Orthorhombic V2WMoAs4 from first principles

V2WMoAs4 was built from Nb2WMoN4 (Pmm2; itself made from WN by substitution) by replacing Nb by V, then replacing N by As.

Method
We optimised the atoms and lattice with plane-wave r2SCAN in VASP, keeping the symmetry. For comparison we relaxed it with PBE (GPAW), the machine-learned potential MACE-MPA-0 and rVV10 (VASP).

Computing times, on virtual CPUs of a shared server
Method | k-points | One run
r2SCAN (VASP) | 11×6×6 | not given
r2SCAN (GPAW) | 11×6×6 | 7.7 min on 8 CPUs
PBE (GPAW) | 11×6×6 | 3.6 min on 8 CPUs
rVV10 (VASP) | 11×6×6 | not given
revTPSS (VASP) | 11×6×6 | not given
MACE-MPA-0 | n/a | under 1 s on 1 CPU
One run is the wall time to compute the 8-atom cell from scratch, at fixed geometry with those k-points, plus any analysis of its bands, orbitals and charges, which differs between methods.

The density of states is a broadened average over interpolated bands, and can be 20% or more from the value at the Fermi level itself.

Properties
Property | r2SCAN | PBE | MACE-MPA-0 | rVV10
Formation energy (eV/atom) | −0.329 | −0.278 | −0.240 | n/a
Volume per atom (Å³) | 15.59 | 15.84 | 15.52 | 16.31
Bulk modulus (GPa) | n/a | n/a | 175 | n/a
Density of states at E_F (states/eV per atom) | 0.66 | 0.69 | n/a | 0.72

It has no band gap in r2SCAN, and the states at the Fermi level are mainly V d and Mo d.

Stability
At 0 K, MACE-MPA-0 finds no imaginary vibration in a supercell of 16 atoms.

Structure
The crystal is orthorhombic (Pmm2). Its primitive cell in fractional coordinates:
a, b, c = 3.298, 6.621, 5.714 Å; α, β, γ = 90°, 90°, 90°
As 0.5 0.7563 0.1671
As 0.5 0.2437 0.1671
As 0 0.7573 0.6663
As 0 0.2427 0.6663
V 0 0 0.9992
V 0.5 0 0.5008
Mo 0.5 0.5 0.5008
W 0 0.5 0.9991